Relaxed structures: GeSb2S4

Hydrostatic pressure was applied to GeSb2S4. The atoms and the lattice relaxed at each pressure.

GeSb2S4 (I-4m2), at 0.5 GPa, relaxed in PBE (Quantum ESPRESSO):
{"group": "I-4m2", "cell": {"a": 5.484, "c": 10.858}, "sites": [["Ge", "2a", 0, 0, 0], ["S", "4e", 0, 0, 0.2485], ["S", "4f", 0, 0.5, 0.0005], ["Sb", "2b", 0, 0, 0.5], ["Sb", "2d", 0, 0.5, 0.75]]}

GeSb2S4 (I-4m2), at 1 GPa, relaxed in PBE (Quantum ESPRESSO):
{"group": "I-4m2", "cell": {"a": 5.471, "c": 10.823}, "sites": [["Ge", "2a", 0, 0, 0], ["S", "4e", 0, 0, 0.2482], ["S", "4f", 0, 0.5, 0.0012], ["Sb", "2b", 0, 0, 0.5], ["Sb", "2d", 0, 0.5, 0.75]]}

GeSb2S4 (I-4m2), at 1.5 GPa, relaxed in PBE (Quantum ESPRESSO):
{"group": "I-4m2", "cell": {"a": 5.458, "c": 10.789}, "sites": [["Ge", "2a", 0, 0, 0], ["S", "4e", 0, 0, 0.2479], ["S", "4f", 0, 0.5, 0.0018], ["Sb", "2b", 0, 0, 0.5], ["Sb", "2d", 0, 0.5, 0.75]]}

GeSb2S4 (I-4m2), at 2 GPa, relaxed in PBE (Quantum ESPRESSO):
{"group": "I-4m2", "cell": {"a": 5.445, "c": 10.757}, "sites": [["Ge", "2a", 0, 0, 0], ["S", "4e", 0, 0, 0.2477], ["S", "4f", 0, 0.5, 0.0024], ["Sb", "2b", 0, 0, 0.5], ["Sb", "2d", 0, 0.5, 0.75]]}
